Relaxed structures: C8H6N2O2Te4

Biaxial strain was applied to C8H6N2O2Te4 in the (010) plane. Positive strain is tensile. The atoms and the rest of the lattice relaxed, so that the only stress is the imposed one.

C8H6N2O2Te4 (P-1), relaxed in HSE06+D3(BJ):
{"group": "P-1", "cell": {"a": 4.042, "b": 6.777, "c": 11.695, "alpha": 75.72, "beta": 87.18, "gamma": 80.82}, "sites": [["C", "2i", 0.0617, 0.5035, 0.7478], ["C", "2i", 0.1948, 0.13, 0.828], ["C", "2i", 0.4143, 0.3025, 0.6372], ["C", "2i", 0.4143, 0.4959, 0.5517], ["H", "2i", 0.0628, 0.9, 0.1617], ["H", "2i", 0.2799, 0.1481, 0.9114], ["H", "2i", 0.3533, 0.003, 0.8019], ["N", "2i", 0.2164, 0.3161, 0.7367], ["O", "2i", 0.424, 0.8606, 0.3762], ["Te", "2i", 0.1476, 0.7404, 0.6047], ["Te", "2i", 0.2286, 0.4393, 0.1138]]}

C8H6N2O2Te4 (P-1), -2% biaxial strain in the (010) plane, relaxed in r2SCAN+D3(BJ):
{"group": "P-1", "cell": {"a": 4.104, "b": 6.922, "c": 11.474, "alpha": 76.77, "beta": 87.31, "gamma": 79.91}, "sites": [["C", "2i", 0.0596, 0.5124, 0.75], ["C", "2i", 0.1791, 0.1442, 0.8279], ["C", "2i", 0.4091, 0.3093, 0.637], ["C", "2i", 0.414, 0.4968, 0.5524], ["H", "2i", 0.0791, 0.8755, 0.1625], ["H", "2i", 0.2688, 0.1557, 0.9137], ["H", "2i", 0.3272, 0.0179, 0.7983], ["N", "2i", 0.209, 0.3264, 0.7376], ["O", "2i", 0.4318, 0.854, 0.377], ["Te", "2i", 0.1505, 0.7419, 0.6061], ["Te", "2i", 0.2377, 0.4269, 0.1109]]}

C8H6N2O2Te4 (P-1), -2% biaxial strain in the (010) plane, relaxed in rVV10:
{"group": "P-1", "cell": {"a": 4.082, "b": 6.895, "c": 11.594, "alpha": 77.24, "beta": 87.39, "gamma": 79.93}, "sites": [["C", "2i", 0.0603, 0.5166, 0.7503], ["C", "2i", 0.18, 0.1449, 0.8275], ["C", "2i", 0.4093, 0.3097, 0.6364], ["C", "2i", 0.4141, 0.4968, 0.5523], ["H", "2i", 0.08, 0.8782, 0.1644], ["H", "2i", 0.265, 0.1593, 0.9134], ["H", "2i", 0.3358, 0.0173, 0.7992], ["N", "2i", 0.2092, 0.3284, 0.7375], ["O", "2i", 0.43, 0.8571, 0.3777], ["Te", "2i", 0.1503, 0.7485, 0.6058], ["Te", "2i", 0.2458, 0.4197, 0.1106]]}

C8H6N2O2Te4 (P-1), -1% biaxial strain in the (010) plane, relaxed in r2SCAN+D3(BJ):
{"group": "P-1", "cell": {"a": 4.145, "b": 6.882, "c": 11.588, "alpha": 76.63, "beta": 87.32, "gamma": 80.15}, "sites": [["C", "2i", 0.0578, 0.5077, 0.7477], ["C", "2i", 0.1864, 0.1382, 0.8257], ["C", "2i", 0.4116, 0.3069, 0.6361], ["C", "2i", 0.4142, 0.4961, 0.5518], ["H", "2i", 0.0675, 0.8857, 0.1652], ["H", "2i", 0.2714, 0.1526, 0.9106], ["H", "2i", 0.3382, 0.0125, 0.7972], ["N", "2i", 0.2116, 0.3221, 0.7357], ["O", "2i", 0.428, 0.856, 0.3773], ["Te", "2i", 0.1471, 0.7401, 0.6051], ["Te", "2i", 0.2317, 0.4335, 0.1131]]}

C8H6N2O2Te4 (P-1), -1% biaxial strain in the (010) plane, relaxed in rVV10:
{"group": "P-1", "cell": {"a": 4.123, "b": 6.85, "c": 11.709, "alpha": 77.07, "beta": 87.39, "gamma": 80.23}, "sites": [["C", "2i", 0.0573, 0.5113, 0.7478], ["C", "2i", 0.1869, 0.138, 0.8253], ["C", "2i", 0.4118, 0.307, 0.6356], ["C", "2i", 0.4143, 0.4959, 0.5518], ["H", "2i", 0.0682, 0.8902, 0.1675], ["H", "2i", 0.2652, 0.1558, 0.9104], ["H", "2i", 0.3477, 0.0114, 0.7985], ["N", "2i", 0.2112, 0.3235, 0.7355], ["O", "2i", 0.4257, 0.8594, 0.3778], ["Te", "2i", 0.1461, 0.7466, 0.6048], ["Te", "2i", 0.2397, 0.4268, 0.1127]]}

C8H6N2O2Te4 (P-1), -1% biaxial strain in the (010) plane, relaxed in HSE06+D3(BJ):
{"group": "P-1", "cell": {"a": 4.017, "b": 6.838, "c": 11.545, "alpha": 75.25, "beta": 87.33, "gamma": 80.52}, "sites": [["C", "2i", 0.0724, 0.5093, 0.7518], ["C", "2i", 0.1932, 0.1369, 0.8343], ["C", "2i", 0.4132, 0.3051, 0.6398], ["C", "2i", 0.4158, 0.4966, 0.5527], ["H", "2i", 0.0678, 0.8893, 0.1557], ["H", "2i", 0.2805, 0.1529, 0.919], ["H", "2i", 0.3494, 0.0092, 0.8084], ["N", "2i", 0.2196, 0.3212, 0.7411], ["O", "2i", 0.4302, 0.859, 0.3736], ["Te", "2i", 0.1589, 0.7427, 0.6053], ["Te", "2i", 0.2329, 0.4315, 0.1116]]}

C8H6N2O2Te4 (P-1), +1% biaxial strain in the (010) plane, relaxed in r2SCAN+D3(BJ):
{"group": "P-1", "cell": {"a": 4.229, "b": 6.805, "c": 11.802, "alpha": 76.18, "beta": 87.33, "gamma": 80.61}, "sites": [["C", "2i", 0.0587, 0.4975, 0.7437], ["C", "2i", 0.2015, 0.1252, 0.822], ["C", "2i", 0.415, 0.4945, 0.5508], ["C", "2i", 0.4177, 0.3017, 0.6349], ["H", "2i", 0.0443, 0.9057, 0.1695], ["H", "2i", 0.279, 0.1432, 0.9053], ["H", "2i", 0.358, 0.0007, 0.7953], ["N", "2i", 0.2192, 0.3128, 0.7326], ["O", "2i", 0.4196, 0.8603, 0.3776], ["Te", "2i", 0.1421, 0.7364, 0.603], ["Te", "2i", 0.2182, 0.4477, 0.1177]]}

C8H6N2O2Te4 (P-1), +1% biaxial strain in the (010) plane, relaxed in rVV10:
{"group": "P-1", "cell": {"a": 4.206, "b": 6.764, "c": 11.926, "alpha": 76.57, "beta": 87.4, "gamma": 80.7}, "sites": [["C", "2i", 0.0576, 0.5004, 0.744], ["C", "2i", 0.2041, 0.1241, 0.822], ["C", "2i", 0.4153, 0.4942, 0.5508], ["C", "2i", 0.4187, 0.3013, 0.6345], ["H", "2i", 0.0427, 0.9114, 0.1706], ["H", "2i", 0.2768, 0.1456, 0.9052], ["H", "2i", 0.3685, 0.9988, 0.7968], ["N", "2i", 0.2194, 0.3135, 0.7327], ["O", "2i", 0.4163, 0.8644, 0.378], ["Te", "2i", 0.1405, 0.7425, 0.603], ["Te", "2i", 0.2249, 0.4418, 0.1167]]}

C8H6N2O2Te4 (P-1), +2% biaxial strain in the (010) plane, relaxed in r2SCAN+D3(BJ):
{"group": "P-1", "cell": {"a": 4.271, "b": 6.768, "c": 11.918, "alpha": 75.74, "beta": 87.35, "gamma": 80.85}, "sites": [["C", "2i", 0.0608, 0.4903, 0.7418], ["C", "2i", 0.2116, 0.1163, 0.8204], ["C", "2i", 0.4153, 0.4933, 0.5502], ["C", "2i", 0.4218, 0.2982, 0.6343], ["H", "2i", 0.03, 0.9186, 0.1713], ["H", "2i", 0.2854, 0.1358, 0.9029], ["H", "2i", 0.3705, 0.9929, 0.7946], ["N", "2i", 0.2247, 0.3063, 0.7313], ["O", "2i", 0.4138, 0.863, 0.3777], ["Te", "2i", 0.1388, 0.7333, 0.6017], ["Te", "2i", 0.2104, 0.4578, 0.1203]]}

C8H6N2O2Te4 (P-1), +2% biaxial strain in the (010) plane, relaxed in rVV10:
{"group": "P-1", "cell": {"a": 4.248, "b": 6.715, "c": 12.042, "alpha": 76.11, "beta": 87.41, "gamma": 81.05}, "sites": [["C", "2i", 0.0602, 0.493, 0.7423], ["C", "2i", 0.2155, 0.1148, 0.8211], ["C", "2i", 0.4161, 0.4929, 0.5504], ["C", "2i", 0.4234, 0.2975, 0.6341], ["H", "2i", 0.0272, 0.9244, 0.171], ["H", "2i", 0.2871, 0.1378, 0.9031], ["H", "2i", 0.3805, 0.9903, 0.7963], ["N", "2i", 0.2259, 0.3067, 0.7317], ["O", "2i", 0.4103, 0.8676, 0.3778], ["Te", "2i", 0.138, 0.7397, 0.6018], ["Te", "2i", 0.2154, 0.452, 0.1188]]}

C8H6N2O2Te4 (P-1), +2% biaxial strain in the (010) plane, other dimensions held, relaxed in r2SCAN+D3(BJ):
{"group": "P-1", "cell": {"a": 4.271, "b": 6.841, "c": 11.946, "alpha": 76.36, "beta": 87.31, "gamma": 80.27}, "sites": [["C", "2i", 0.0599, 0.4951, 0.7409], ["C", "2i", 0.2104, 0.125, 0.8175], ["C", "2i", 0.415, 0.4944, 0.5499], ["C", "2i", 0.421, 0.3021, 0.6329], ["H", "2i", 0.0321, 0.907, 0.1741], ["H", "2i", 0.2859, 0.1437, 0.8998], ["H", "2i", 0.3682, 0.0019, 0.7908], ["N", "2i", 0.2237, 0.3122, 0.7296], ["O", "2i", 0.4145, 0.8582, 0.3796], ["Te", "2i", 0.1378, 0.7337, 0.602], ["Te", "2i", 0.2111, 0.4521, 0.1213]]}

C8H6N2O2Te4 (P-1), +2% biaxial strain in the (010) plane, other dimensions held, relaxed in rVV10:
{"group": "P-1", "cell": {"a": 4.248, "b": 6.818, "c": 12.071, "alpha": 76.49, "beta": 87.38, "gamma": 80.3}, "sites": [["C", "2i", 0.059, 0.4975, 0.7414], ["C", "2i", 0.2123, 0.1237, 0.8181], ["C", "2i", 0.4156, 0.4939, 0.5501], ["C", "2i", 0.4214, 0.3016, 0.6328], ["H", "2i", 0.0306, 0.9133, 0.1755], ["H", "2i", 0.2799, 0.1459, 0.9006], ["H", "2i", 0.3799, 0.0002, 0.7937], ["N", "2i", 0.2239, 0.3127, 0.73], ["O", "2i", 0.4132, 0.8625, 0.3797], ["Te", "2i", 0.1373, 0.7395, 0.6019], ["Te", "2i", 0.2166, 0.4467, 0.1197]]}

C8H6N2O2Te4 (P-1), +2% biaxial strain in the (010) plane, other dimensions held, relaxed in HSE06+D3(BJ):
{"group": "P-1", "cell": {"a": 4.138, "b": 6.77, "c": 11.9, "alpha": 75.55, "beta": 87.33, "gamma": 80.65}, "sites": [["C", "2i", 0.0548, 0.4938, 0.7417], ["C", "2i", 0.2044, 0.1206, 0.8212], ["C", "2i", 0.4131, 0.4947, 0.5499], ["C", "2i", 0.4167, 0.2987, 0.6343], ["H", "2i", 0.0446, 0.9142, 0.1695], ["H", "2i", 0.2819, 0.1412, 0.9033], ["H", "2i", 0.367, 0.9954, 0.7963], ["N", "2i", 0.2179, 0.3085, 0.7312], ["O", "2i", 0.4182, 0.8621, 0.3784], ["Te", "2i", 0.137, 0.7356, 0.602], ["Te", "2i", 0.2191, 0.4526, 0.1211]]}
